Orthorhombic Mn6Fe2Co from first principles

This crystal was modelled from Fe8Co (I4/mmm) by replacing 75% of the Fe by Mn in an ordered pattern.

PBEsol: plane-wave DFT (VASP), gave the structure
PET-OMat-S: machine-learned potential, relaxed for itself

Computing times, on virtual CPUs of a shared Intel Xeon server
Method | k-points | One run
PBEsol (VASP) | 11×11×11 | not given
PET-OMat-S | n/a | under 1 s on 1 CPU
PBEsol+DMFT (w2dynamics) | 14×14×14 | 24 min on 16 CPUs
One run is the wall time to compute the 9-atom cell from scratch, at fixed geometry with those k-points, plus any analysis of its bands, orbitals and charges, which differs between methods. DMFT's k-points and times are for primitive cells, which can have fewer atoms, and one run covers its bands and all the iterations of its loop.

The formation energy's elemental references include antiferromagnetic fcc Mn. The density of states is a broadened average over interpolated bands, and can be 20% or more from the value at the Fermi level itself. The spins were started parallel, and another order may lie lower.

Property | PBEsol | PET-OMat-S
Formation energy (eV/atom) | 0.081 | 0.072
Spin moment per atom (μB) | 1.33 | n/a
Volume per atom (Å³) | 10.65 | 11.14
Bulk modulus (GPa) | n/a | 184
Density of states within 0.4 eV of E_F (states/eV per atom) | 1.38 | n/a

It has no band gap in PBEsol, and the states at the Fermi level are mainly Mn d. The force field MEAM disagrees on the volume per atom, giving 12.00 Å³. Dynamical mean-field theory (PBEsol+DMFT in w2dynamics; U = 7.3 eV and J = 0.88 eV on Co d; U = 6.6 eV and J = 0.82 eV on Fe d; U = 6 eV and J = 0.76 eV on Mn d) describes the paramagnet at 600 K. Such results depend on U and J. The paramagnet is a bad metal, in which d electrons of Fe scatter too strongly to form quasiparticles, so it has no mass enhancement. It has unscreened d moments of up to 1.5 μB.

At 0 K, PET-OMat-S finds no imaginary vibration in a supercell of 18 atoms. In PBEsol it is unstable against its elements.

The crystal is orthorhombic (Immm). Its primitive cell in extended XYZ format, in Å:
9
Lattice="0 0 -2.7566 4.1934 -4.1466 -1.3783 -4.1934 -4.1466 1.3783" pbc="T T T"
Mn 2.769 -5.529 -2.757
Mn -2.769 -2.764 0
Mn -2.769 -5.529 0
Mn 2.769 -2.764 -2.757
Mn -1.415 -4.147 -1.378
Mn 1.415 -4.147 -1.378
Fe 0 -5.533 0
Fe 0 -2.76 0
Co 0 0 0